Relaxed structures: Ag2O

In strained Ag2O, one Ag atom in 16 was replaced by Mg, Zn or Pt. All runs used one cell of 24 atoms, in which the atoms and the lattice normal to the strained plane relaxed.

Ag2O (P42/nnm), under -0.8% of biaxial strain in the (001) plane, relaxed in PBEsol (VASP):
{"group": "P4_2/nnm", "origin": 2, "cell": {"a": 4.666, "c": 4.779}, "sites": [["Ag", "4e", 0, 0, 0.5], ["O", "2b", 0.25, 0.75, 0.75]]}

Ag2O (P42/nnm), under -0.8% of biaxial strain in the (001) plane, relaxed in PBE (CP2K) (doubtful: it relaxed to a cell whose proportions differ from the given one's by over 8%):
{"group": "P4_2/nnm", "origin": 2, "cell": {"a": 4.666, "c": 5.174}, "sites": [["Ag", "4e", 0, 0, 0.5], ["O", "2b", 0.25, 0.75, 0.75]]}

Mg substituting for Ag in Ag2O (P42/nnm), under -0.8% of biaxial strain in the (001) plane, 1 in 16, relaxed in PBEsol (VASP):
{"group": "C2/m", "cell": {"a": 9.059, "b": 13.197, "c": 7.492, "beta": 118.98}, "sites": [["Ag", "2a", 0, 0, 0], ["Ag", "4f", 0.25, 0.25, 0.5], ["Ag", "4g", 0, 0.2203, 0], ["Ag", "4i", 0.188, 0.5, 0.5569], ["Ag", "8j", 0.1314, 0.3526, 0.7896], ["Ag", "8j", 0.1538, 0.109, 0.723], ["Mg", "2b", 0, 0.5, 0], ["O", "4i", 0.1774, 0.5, 0.2737], ["O", "4i", 0.2315, 0.5, 0.8674], ["O", "8j", 0.007, 0.2189, 0.2783]]}

Zn substituting for Ag in Ag2O (P42/nnm), under -0.8% of biaxial strain in the (001) plane, 1 in 16, relaxed in PBEsol (VASP):
{"group": "C2/m", "cell": {"a": 9.316, "b": 13.197, "c": 7.55, "beta": 119.83}, "sites": [["Ag", "2a", 0, 0, 0], ["Ag", "4f", 0.25, 0.25, 0.5], ["Ag", "4g", 0, 0.2275, 0], ["Ag", "4i", 0.1972, 0.5, 0.5274], ["Ag", "8j", 0.1237, 0.3615, 0.7758], ["Ag", "8j", 0.1481, 0.1143, 0.7384], ["O", "4i", 0.1899, 0.5, 0.2469], ["O", "4i", 0.243, 0.5, 0.829], ["O", "8j", 0.0079, 0.2284, 0.2765], ["Zn", "2b", 0, 0.5, 0]]}

Zn substituting for Ag in Ag2O (P42/nnm), under -0.8% of biaxial strain in the (001) plane, 1 in 16, relaxed in PBE (CP2K) (doubtful: it relaxed to a cell whose proportions differ from the given one's by over 8%):
{"group": "C2/m", "cell": {"a": 10.338, "b": 13.197, "c": 8.247, "beta": 127.19}, "sites": [["Ag", "2a", 0, 0, 0], ["Ag", "4f", 0.25, 0.25, 0.5], ["Ag", "4g", 0, 0.238, 0], ["Ag", "4i", 0.216, 0.5, 0.4978], ["Ag", "8j", 0.1209, 0.3702, 0.7599], ["Ag", "8j", 0.1465, 0.1235, 0.7526], ["O", "4i", 0.2102, 0.5, 0.2334], ["O", "4i", 0.2458, 0.5, 0.7749], ["O", "8j", 0.0007, 0.2381, 0.2562], ["Zn", "2b", 0, 0.5, 0]]}

Pt substituting for Ag in Ag2O (P42/nnm), under -0.8% of biaxial strain in the (001) plane, 1 in 16, spin-polarized, relaxed in PBEsol (VASP):
{"group": "C2/m", "cell": {"a": 9.436, "b": 13.197, "c": 7.282, "beta": 116.83}, "sites": [["Ag", "2a", 0, 0, 0], ["Ag", "4f", 0.25, 0.25, 0.5], ["Ag", "4g", 0, 0.2582, 0], ["Ag", "4i", 0.247, 0.5, 0.4971], ["Ag", "8j", 0.1227, 0.1251, 0.7488], ["Ag", "8j", 0.1304, 0.3769, 0.7585], ["O", "4i", 0.0133, 0.5, 0.2766], ["O", "4i", 0.0178, 0, 0.288], ["O", "8j", 0.2367, 0.2501, 0.2145], ["Pt", "2b", 0, 0.5, 0]]}

Pt substituting for Ag in Ag2O (P42/nnm), under -0.8% of biaxial strain in the (001) plane, 1 in 16, spin-polarized, relaxed in PBE (CP2K) (doubtful: it relaxed to a cell whose proportions differ from the given one's by over 8%):
{"group": "C2/m", "cell": {"a": 10.248, "b": 13.197, "c": 7.618, "beta": 121.06}, "sites": [["Ag", "2a", 0, 0, 0], ["Ag", "4f", 0.25, 0.25, 0.5], ["Ag", "4g", 0, 0.2647, 0], ["Ag", "4i", 0.2458, 0.5, 0.4931], ["Ag", "8j", 0.1193, 0.1256, 0.7452], ["Ag", "8j", 0.1327, 0.3763, 0.7648], ["O", "4i", 0.0095, 0.5, 0.2654], ["O", "4i", 0.0184, 0, 0.2847], ["O", "8j", 0.2388, 0.2508, 0.22], ["Pt", "2b", 0, 0.5, 0]]}
